Computed properties of HfTi2IrAu2Al3 (Amm2)

The starting structure is a calculated one from the Open Quantum Materials Database.

Method
Structure relaxed by r2SCAN in our DFT code. Relaxed separately: the hybrid HSE06 (our DFT code).

Computing times, on virtual CPUs of a shared AMD EPYC server
Method | k-points | One run
r2SCAN (our DFT code) | 8×6×6 | 88 s on 1 CPU
TM (VASP) | 8×6×6 | not given
r2SCAN+SOC (our DFT code) | 8×6×6 | 1.9 min on 2 CPUs
HSE06 (our DFT code) | 8×6×6 | 82 s on 8 CPUs
PBEsol+DMFT (w2dynamics) | 8×6×6 | not given
One run is the wall time to compute the 9-atom cell from scratch, at fixed geometry with those k-points, plus any analysis of its bands, orbitals and charges, which differs between methods. DMFT's k-points and times are for primitive cells, which can have fewer atoms, and one run covers its bands and all the iterations of its loop.

The resistivity is only the part that phonons cause in a perfect, ordered crystal, by the Boltzmann equation with harmonic phonons and no thermal expansion. In tests, half of 74 compounds measured 1.1 to 2 times r2SCAN's value, or 1.2 to 2.1 times PBEsol's, in part from their defects. A quarter measured more, carbides often several times as much, and a few about a third less than was computed. Spin-orbit coupling is left out, and can matter with Au or Hf or Ir: in tests with Ta, W, Re, Ir and Pt, leaving it out put the resistivity 4 to 36% low. The mean over directions is the inverse of the mean conductivity, and is near a polycrystal's value. HSE06 tends to make a metal's bands too wide and its moments too large, so a GGA is often nearer to measurement.

Properties
Property | r2SCAN | HSE06
Formation energy (eV/atom) | −0.726 | −0.731
Volume per atom (Å³) | 16.89 | 16.84
Resistivity from phonons at 300 K (mean over directions), in μΩ cm | 68.6 | n/a

It has no band gap in r2SCAN. It has none in HSE06 either. Dynamical mean-field theory (PBEsol+DMFT in w2dynamics; U = 3.7 eV and J = 0.57 eV on Ti d) describes the paramagnet at 600 K. Such results depend on U and J. The paramagnet is a Fermi liquid. It has a mass enhancement of 1.1 and no large unscreened d moment.

Stability
At 0 K, r2SCAN finds no imaginary vibration in a supercell of 108 atoms, though the machine-learned potential SevenNet-0 finds it unstable, with imaginary vibration in a supercell of 72 atoms (down to 29i cm⁻¹).

Structure
data_HfTi2IrAu2Al3
_symmetry_space_group_name_H-M 'Amm2'
_symmetry_Int_Tables_number 38
_cell_length_a 4.04
_cell_length_b 11.47
_cell_length_c 6.561
_cell_angle_alpha 90
_cell_angle_beta 90
_cell_angle_gamma 90
loop_
_atom_site_label
_atom_site_fract_x
_atom_site_fract_y
_atom_site_fract_z
Al1 0.5 0 0.3468
Al2 0.5 0.3783 0.2115
Ti1 0 0.2022 0.3908
Hf1 0 0 0.0016
Ir1 0 0 0.5833
Au1 0.5 0.1698 0.0926